Relaxed structures: SnO

The crystal structure of SnO was changed from P4/nmm to wurtzite or Pmn21. The composition was held, and the atoms and the lattice relaxed within each structure's symmetry.

SnO (P4/nmm), relaxed in LDA (Quantum ESPRESSO):
{"group": "P4/nmm", "origin": 2, "cell": {"a": 3.765, "c": 4.628}, "sites": [["O", "2a", 0.25, 0.75, 0], ["Sn", "2c", 0.25, 0.25, 0.2479]]}

SnO (P63mc), unstable to distortion according to a learned potential, relaxed in r2SCAN+rVV10 (VASP):
{"group": "P6_3mc", "cell": {"a": 4.112, "c": 5.383}, "sites": [["O", "2b", "1/3", "2/3", 0.3898], ["Sn", "2b", "1/3", "2/3", 0.9862]]}

SnO (P63mc), unstable to distortion according to a learned potential, relaxed in LDA (CP2K):
{"group": "P6_3mc", "cell": {"a": 4.078, "c": 5.303}, "sites": [["O", "2b", "1/3", "2/3", 0.3929], ["Sn", "2b", "1/3", "2/3", 0.9831]]}

SnO (Pmn21), relaxed in LDA (Quantum ESPRESSO):
{"group": "Pmn2_1", "cell": {"a": 3.292, "b": 5.67, "c": 3.678}, "sites": [["O", "2a", 0, 0.8809, 0.7129], ["Sn", "2a", 0, 0.2371, 0.5371]]}
